Crystal record: Sc4HfNbCo6 (I4/mmm)

Sc4HfNbCo6 was modelled from Sc2ZrCo3 (P4/mmm) by replacing 50% of the Zr by Hf in an ordered pattern, then replacing Zr by Nb.

Method
The DFT code relaxed the cell in r2SCAN, with the DFT code's soft PAW datasets, plane waves to 500 eV, Gaussian smearing of 0.1 eV. A copy was also relaxed with the hybrid HSE06 and PBEsol.

Computing times, on virtual CPUs of a shared Intel Xeon server
Method | k-points | One run
r2SCAN | 7×7×7 | 4.4 min on 2 CPUs
PBEsol | 7×7×7 | 96 s on 4 CPUs
r2SCAN+rVV10 | 7×7×7 | 2.2 min on 2 CPUs
HSE06 | 7×7×7 | 2.9 min on 16 CPUs
PBEsol+DMFT (w2dynamics) | 8×8×8 | not given
One run is the wall time to compute the 12-atom cell from scratch, at fixed geometry with those k-points, plus any analysis of its bands, orbitals and charges, which differs between methods. DMFT's k-points and times are for primitive cells, which can have fewer atoms, and one run covers its bands and all the iterations of its loop.

r2SCAN tends to overstate a metal's moments. HSE06 tends to make a metal's bands too wide and its moments too large, so a GGA is often nearer to measurement. The density of states is a broadened average over interpolated bands, and can be 20% or more from the value at the Fermi level itself. Bulk Sc4HfNbCo6 was computed with parallel spins. At its relaxed geometry under PBEsol, one antiparallel start ends about 35 meV per magnetic atom higher, and no other order was tried. That test may not hold for r2SCAN, which finds much larger moments.

Structure
The crystal is tetragonal, I4/mmm (No. 139), with a = 4.432 Å, c = 18.932 Å. Its sites are Sc 4e (0, 0, 0.1677), 4e (0, 0, 0.3328); Co 4d (0, 1/2, 1/4), 8g (0, 1/2, 0.0769); Hf 2a (0, 0, 0); Nb 2b (0, 0, 1/2).

Properties
Formation energy (eV/atom): r2SCAN gives −0.335, HSE06 gives −0.477, PBEsol gives −0.326
Spin moment per atom (μB): r2SCAN gives 0.29, HSE06 gives 0.28, PBEsol gives 0.22
Volume per atom (Å³): r2SCAN gives 15.49, HSE06 gives 16.17, PBEsol gives 14.70
Density of states within 0.4 eV of E_F (states/eV per atom): r2SCAN gives 0.42, HSE06 gives 0.35, PBEsol gives 0.75

It has no band gap in r2SCAN. It has none in HSE06 either. Dynamical mean-field theory (PBEsol+DMFT in w2dynamics; U = 7.3 eV and J = 0.88 eV on Co d; U = 3 eV and J = 0.48 eV on Nb d) describes the paramagnet at 600 K. Such results depend on U and J. The paramagnet is a Fermi liquid. It has a mass enhancement of 1.7 and no large unscreened d moment.

Stability
At 0 K, r2SCAN finds no imaginary vibration at the zone centre, though the machine-learned potential SevenNet-0 finds it unstable, with imaginary vibration in a supercell of 48 atoms (down to 42i cm⁻¹).